Relaxed structures: SrNbO3

Films of SrNbO3 with (001) faces were cut to different thicknesses. Each has the bulk's composition, and bare surfaces. The in-plane lattice was held at the bulk's, and all atoms relaxed.

SrNbO3 (Pnma), relaxed in r2SCAN:
{"group": "Pnma", "cell": {"a": 5.692, "b": 8.068, "c": 5.697}, "sites": [["Nb", "4a", 0, 0, 0], ["O", "4c", 0.0034, 0.25, 0.9675], ["O", "8d", 0.2252, 0.0165, 0.2749], ["Sr", "4c", 0.0119, 0.75, 0.5006]]}

SrNbO3 (Pnma), relaxed in r2SCAN+D3(BJ)-ATM:
{"group": "Pnma", "cell": {"a": 5.679, "b": 8.054, "c": 5.685}, "sites": [["Nb", "4a", 0, 0, 0], ["O", "4c", 0.0036, 0.25, 0.9664], ["O", "8d", 0.2242, 0.0171, 0.2759], ["Sr", "4c", 0.0125, 0.75, 0.5006]]}

The (001) surface of SrNbO3 (Pnma), 5.7 Å film, relaxed in r2SCAN:
20
Lattice="5.692 0 0 0 8.0684 0 0 0 18.3567" pbc="T T F"
O 1.296 0.014 6.781
O 1.296 4.02 6.781
Sr 5.638 6.051 7.445
Sr 5.61 2.017 7.466
Nb 2.675 0 7.99
Nb 2.675 4.035 7.99
O 2.833 2.017 8.092
O 2.809 6.051 8.054
O 4.66 4.049 8.572
O 4.66 8.054 8.572
O 1.814 4.049 9.785
O 1.814 8.054 9.785
O 5.679 2.017 10.265
O 5.655 6.051 10.303
Nb 5.521 0 10.366
Nb 5.521 4.035 10.366
Sr 2.764 2.017 10.891
Sr 2.792 6.051 10.912
O 4.142 0.014 11.576
O 4.142 4.02 11.576

The (001) surface of SrNbO3 (Pnma), 5.7 Å film, relaxed in PBEsol:
20
Lattice="5.6637 0 0 0 8.0296 0 0 0 18.3567" pbc="T T F"
O 1.276 0.037 6.793
O 1.276 3.978 6.793
Sr 5.576 2.007 7.51
Sr 5.651 6.022 7.45
Nb 2.663 4.016 7.998
O 2.767 6.022 8.018
Nb 2.663 8.028 7.998
O 2.836 2.007 8.11
O 4.637 4.054 8.573
O 4.637 7.991 8.573
O 1.805 4.054 9.784
O 1.805 7.991 9.784
O 0.004 2.007 10.247
O 5.599 6.022 10.339
Nb 5.495 4.016 10.358
Nb 5.495 8.028 10.358
Sr 2.744 2.007 10.846
Sr 2.819 6.022 10.907
O 4.108 0.037 11.564
O 4.108 3.978 11.564

The (001) surface of SrNbO3 (Pnma), 5.7 Å film, relaxed in r2SCAN+D3(BJ)-ATM:
20
Lattice="5.6793 0 0 0 8.054 0 0 0 18.3567" pbc="T T F"
O 1.289 0.009 6.777
O 1.289 4.018 6.777
Sr 5.601 2.013 7.465
Sr 5.617 6.04 7.452
Nb 2.67 0 7.985
Nb 2.67 4.027 7.985
O 2.826 2.013 8.079
O 2.811 6.04 8.055
O 4.651 4.036 8.58
O 4.651 8.045 8.58
O 1.812 4.036 9.777
O 1.812 8.045 9.777
O 5.665 2.013 10.278
O 5.651 6.04 10.301
Nb 5.509 0 10.372
Nb 5.509 4.027 10.372
Sr 2.762 2.013 10.891
Sr 2.777 6.04 10.905
O 4.129 0.009 11.58
O 4.129 4.018 11.58

The (001) surface of SrNbO3 (Pnma), 8.5 Å film, relaxed in r2SCAN:
30
Lattice="5.692 0 0 0 8.0684 0 0 0 21.1887" pbc="T T F"
O 1.155 0.003 6.773
O 1.155 4.031 6.773
Sr 5.624 2.017 7.722
Sr 5.626 6.051 7.71
Nb 2.69 -0.001 7.796
O 2.926 2.017 7.831
Nb 2.69 4.035 7.796
O 2.925 6.051 7.815
O 4.517 4.043 8.918
O 4.517 8.06 8.918
O 1.711 4.041 9.506
O 1.711 8.061 9.506
Nb 0 0 10.594
O 0.001 2.017 10.58
Sr 2.838 2.017 10.595
Nb 0 4.034 10.594
Sr 2.854 6.051 10.593
O 5.691 6.051 10.608
O 3.981 0.007 11.682
O 3.981 4.027 11.682
O 1.175 0.009 12.271
O 1.175 4.025 12.271
Nb 3.002 0.001 13.393
O 2.767 2.017 13.374
Nb 3.002 4.034 13.393
O 2.766 6.051 13.358
Sr 0.066 2.017 13.479
Sr 0.068 6.051 13.466
O 4.537 4.037 14.416
O 4.537 8.066 14.416

The (001) surface of SrNbO3 (Pnma), 8.5 Å film, relaxed in PBEsol:
30
Lattice="5.6637 0 0 0 8.0296 0 0 0 21.1887" pbc="T T F"
O 1.13 0.001 6.809
O 1.13 4.014 6.809
Nb 2.682 0.001 7.823
O 2.897 2.007 7.83
Sr 5.613 2.007 7.764
Nb 2.682 4.014 7.823
O 2.888 6.022 7.835
Sr 5.615 6.022 7.763
O 4.482 4.017 8.916
O 4.482 8.028 8.916
O 1.711 0.006 9.519
O 1.711 4.009 9.519
Nb 0 0 10.594
Sr 2.835 2.007 10.598
O 5.657 2.007 10.597
Nb 0 4.015 10.594
O 0.007 6.022 10.592
Sr 2.829 6.022 10.591
O 3.953 4.021 11.67
O 3.953 8.023 11.67
O 1.182 0.002 12.272
O 1.182 4.013 12.272
Sr 0.048 2.007 13.426
O 2.776 2.007 13.354
Nb 2.982 4.016 13.366
Sr 0.05 6.022 13.424
O 2.767 6.022 13.359
Nb 2.982 8.029 13.366
O 4.533 4.016 14.38
O 4.533 8.028 14.38

The (001) surface of SrNbO3 (Pnma), 8.5 Å film, relaxed in r2SCAN+D3(BJ)-ATM:
30
Lattice="5.6793 0 0 0 8.054 0 0 0 21.1887" pbc="T T F"
O 1.148 0.002 6.774
O 1.148 4.025 6.774
Sr 5.61 2.013 7.725
Sr 5.612 6.04 7.72
Nb 2.684 0 7.796
O 2.922 2.013 7.827
Nb 2.684 4.027 7.796
O 2.919 6.04 7.821
O 4.504 4.031 8.922
O 4.504 8.05 8.922
O 1.708 4.029 9.506
O 1.708 8.052 9.506
Nb 0 0 10.594
O 0 2.013 10.589
Sr 2.837 2.013 10.595
Nb 0 4.027 10.594
O 0 6.04 10.6
Sr 2.843 6.04 10.593
O 3.971 0.002 11.682
O 3.971 4.025 11.682
O 1.175 0.004 12.267
O 1.175 4.023 12.267
Nb 2.996 0 13.393
O 2.761 2.013 13.368
Nb 2.996 4.027 13.393
O 2.758 6.04 13.362
Sr 0.067 2.013 13.469
Sr 0.069 6.04 13.463
O 4.532 4.029 14.415
O 4.532 8.052 14.415

The (001) surface of SrNbO3 (Pnma), 11.3 Å film, relaxed in r2SCAN:
40
Lattice="5.692 0 0 0 8.0684 0 0 0 24.0207" pbc="T T F"
O 1.143 0.022 6.769
O 1.143 4.012 6.769
Sr 5.574 2.017 7.707
O 2.939 6.051 7.739
Sr 5.61 6.051 7.655
Nb 2.683 4.039 7.777
Nb 2.683 8.063 7.777
O 2.936 2.017 7.855
O 4.505 4.088 8.95
O 4.505 8.014 8.95
O 1.736 4.078 9.502
O 1.736 8.025 9.502
O 0.027 2.017 10.49
Nb 0.012 0.002 10.574
Sr 2.847 2.017 10.599
Nb 0.012 4.032 10.574
O 0.009 6.051 10.646
Sr 2.933 6.051 10.605
O 4.097 0.056 11.811
O 4.097 3.979 11.811
O 1.251 0.056 12.21
O 1.251 3.979 12.21
Nb 2.858 0.002 13.446
Sr 0.001 2.017 13.422
Nb 2.858 4.032 13.446
Sr 0.087 6.051 13.416
O 2.855 6.051 13.374
O 2.873 2.017 13.53
O 4.582 4.078 14.518
O 4.582 8.025 14.518
O 1.659 4.088 15.071
O 1.659 8.014 15.071
O 0.09 2.017 16.166
Nb 5.529 4.039 16.244
Nb 5.529 8.063 16.244
Sr 2.728 2.017 16.314
O 0.093 6.051 16.281
Sr 2.764 6.051 16.366
O 3.989 0.022 17.252
O 3.989 4.012 17.252

The (001) surface of SrNbO3 (Pnma), 11.3 Å film, relaxed in PBEsol:
40
Lattice="5.6637 0 0 0 8.0296 0 0 0 24.0207" pbc="T T F"
O 1.134 0.009 6.811
O 1.134 4.006 6.811
Sr 5.606 2.007 7.77
Nb 2.685 4.016 7.821
O 2.905 6.022 7.812
Sr 5.62 6.022 7.753
Nb 2.685 8.028 7.821
O 2.907 2.007 7.851
O 4.483 4.032 8.932
O 4.483 8.013 8.932
O 1.731 4.032 9.525
O 1.731 8.012 9.525
O 0.016 2.007 10.548
Nb 0.001 0.001 10.589
Sr 2.85 2.007 10.622
Nb 0.001 4.014 10.589
O 0.005 6.022 10.604
Sr 2.883 6.022 10.624
O 4.057 0.02 11.796
O 4.057 3.995 11.796
O 1.225 0.02 12.225
O 1.225 3.995 12.225
Nb 2.833 0.001 13.432
Sr 0.018 2.007 13.399
Nb 2.833 4.014 13.432
Sr 0.051 6.022 13.396
O 2.837 6.022 13.417
O 2.847 2.007 13.472
O 4.563 4.032 14.495
O 4.563 8.012 14.495
O 1.652 4.032 15.089
O 1.652 8.013 15.089
O 0.075 2.007 16.169
Nb 5.516 4.016 16.2
O 0.073 6.022 16.209
Nb 5.516 8.028 16.2
Sr 2.774 2.007 16.251
Sr 2.788 6.022 16.267
O 3.966 0.009 17.21
O 3.966 4.006 17.21

The (001) surface of SrNbO3 (Pnma), 11.3 Å film, relaxed in r2SCAN+D3(BJ)-ATM:
40
Lattice="5.6793 0 0 0 8.054 0 0 0 24.0207" pbc="T T F"
O 1.138 0.025 6.774
O 1.138 4.002 6.774
Sr 5.564 2.013 7.719
O 2.932 6.04 7.74
Sr 5.6 6.04 7.661
Nb 2.678 4.032 7.781
Nb 2.678 8.049 7.781
O 2.932 2.013 7.864
O 4.494 4.085 8.954
O 4.494 7.996 8.954
O 1.734 4.074 9.506
O 1.734 8.007 9.506
O 0.028 2.013 10.488
Nb 0.012 0.002 10.577
Sr 2.839 2.013 10.603
Nb 0.012 4.025 10.577
Sr 2.928 6.04 10.609
O 0.009 6.04 10.656
O 4.086 0.06 11.81
O 4.086 3.967 11.81
O 1.246 0.06 12.211
O 1.246 3.967 12.211
Nb 2.851 0.002 13.444
Sr 5.678 2.013 13.418
Nb 2.851 4.025 13.444
Sr 0.088 6.04 13.411
O 2.849 6.04 13.364
O 2.867 2.013 13.533
O 4.573 4.074 14.515
O 4.573 8.007 14.515
O 1.655 4.085 15.067
O 1.655 7.996 15.067
O 0.092 2.013 16.157
Nb 5.518 4.032 16.24
Nb 5.518 8.049 16.24
Sr 2.725 2.013 16.301
O 0.093 6.04 16.281
Sr 2.76 6.04 16.359
O 3.978 0.025 17.247
O 3.978 4.002 17.247
